Relaxed structures: CdZnSSe

One point defect at a time was put into CdZnSSe: Se vacancy (next to 4 Zn); Cd vacancy (site 1 of 3); H interstitial. The perfect cell has 36 atoms. Its lattice was held, and the atoms relaxed.

CdZnSSe (P3m1), relaxed in PBE (VASP):
{"group": "P3m1", "cell": {"a": 4.105, "c": 20.446}, "sites": [["Cd", "1a", 0, 0, 0.4902], ["Cd", "1a", 0, 0, 0.8241], ["Cd", "1b", "1/3", "2/3", 0.0097], ["S", "1a", 0, 0, 0.0552], ["S", "1a", 0, 0, 0.365], ["S", "1a", 0, 0, 0.6989], ["Se", "1b", "1/3", "2/3", 0.2102], ["Se", "1b", "1/3", "2/3", 0.5449], ["Se", "1b", "1/3", "2/3", 0.8793], ["Zn", "1a", 0, 0, 0.1703], ["Zn", "1b", "1/3", "2/3", 0.3319], ["Zn", "1b", "1/3", "2/3", 0.6662]]}

A neutral Se vacancy (next to 4 Zn) in CdZnSSe (P3m1), 36-atom cell, relaxed in PBE (VASP):
35
Lattice="0 7.1093 0 -6.1568 -3.5546 0 0 0 20.4463" pbc="T T T"
Se -6.132 1.129 2.416
Se -2.077 1.129 2.416
Se -4.104 4.715 2.438
Cd -4.104 -0.028 3.633
Cd -2.043 3.514 3.557
Cd -0.009 7.068 3.557
S -0.003 0.049 6.125
S -2.049 3.604 6.125
S -4.104 0.057 6.179
Zn -4.104 -2.326 6.828
Zn -2.038 1.251 6.859
Zn -0.014 4.806 6.859
Se -4.104 -2.249 9.301
Se -2.016 1.329 9.341
Se -0.036 4.884 9.341
Cd -4.104 0.139 10.399
Cd -6.122 -3.41 10.515
Cd -2.087 3.699 10.515
S -4.104 0.291 12.95
S -6.107 -3.313 13.08
S -2.102 3.796 13.08
Zn -2.014 1.406 13.583
Zn -0.038 4.96 13.583
Zn -4.104 -1.957 14.142
Se -6.095 1.122 16.09
Se -2.114 1.122 16.09
Zn -4.104 -0.701 16.38
Zn -1.584 3.238 17.115
Zn -0.468 6.793 17.115
S -4.104 -0.23 18.999
S -2.045 3.387 19.349
S -0.007 6.941 19.349
Cd -6.04 0.948 20.194
Cd -2.169 0.948 20.194
Cd -4.104 4.684 20.223

A neutral Cd vacancy (site 1 of 3) in CdZnSSe (P3m1), 36-atom cell, spin-polarized, relaxed in PBE (VASP):
{"group": "P31m", "cell": {"a": 7.109, "c": 20.446}, "sites": [["Cd", "1a", 0, 0, 0.509], ["Cd", "2b", "1/3", "2/3", 0.1699], ["Cd", "2b", "1/3", "2/3", 0.5097], ["Cd", "3c", 0, 0.6697, 0.9957], ["S", "1a", 0, 0, 0.2957], ["S", "1a", 0, 0, 0.6349], ["S", "1a", 0, 0, 0.9452], ["S", "2b", "1/3", "2/3", 0.2973], ["S", "2b", "1/3", "2/3", 0.6351], ["S", "2b", "1/3", "2/3", 0.9487], ["Se", "3c", 0, 0.6656, 0.7913], ["Se", "3c", 0, 0.6658, 0.4527], ["Se", "3c", 0, 0.7123, 0.1251], ["Zn", "1a", 0, 0, 0.8309], ["Zn", "2b", "1/3", "2/3", 0.8332], ["Zn", "3c", 0, 0.6663, 0.6694], ["Zn", "3c", 0, 0.6788, 0.3266]]}

A neutral H interstitial in CdZnSSe (P3m1), 36-atom cell, spin-polarized, relaxed in PBE (VASP):
37
Lattice="0 7.1093 0 -6.1568 -3.5546 0 0 0 20.4463" pbc="T T T"
Cd -5.184 -1.747 0.383
Se -1.986 1.107 2.48
Se -6.056 1.166 2.48
Se -3.99 4.673 2.62
Cd -1.884 3.458 3.632
Cd -4.031 -0.041 3.682
Cd -6.085 3.511 3.682
S -4.054 -0.02 6.216
S -6.114 3.521 6.216
S -1.987 3.517 6.18
Zn -4.049 4.708 6.821
Zn -6.111 1.152 6.856
Zn -2 1.162 6.856
Se -6.107 1.151 9.319
Se -1.998 1.158 9.319
Se -4.045 4.705 9.292
Cd -4.05 -0.04 10.397
Cd -6.095 3.527 10.397
Cd -2.004 3.527 10.415
S -4.052 -0.032 12.945
S -6.103 3.525 12.945
S -2.003 3.526 12.96
Zn -2 1.149 13.583
Zn -6.099 1.157 13.583
Zn -4.058 4.713 13.592
Se -2.002 1.149 16.068
Se -6.101 1.159 16.068
Se -4.074 4.722 16.079
Zn -2.017 3.534 16.755
Zn -4.054 -0.019 16.882
Zn -6.114 3.52 16.882
S -4.054 -0.03 19.229
S -6.105 3.526 19.229
S -1.947 3.494 19.158
H -3.092 4.155 19.452
Cd -2.052 1.072 20.257
Cd -6.059 1.241 20.257
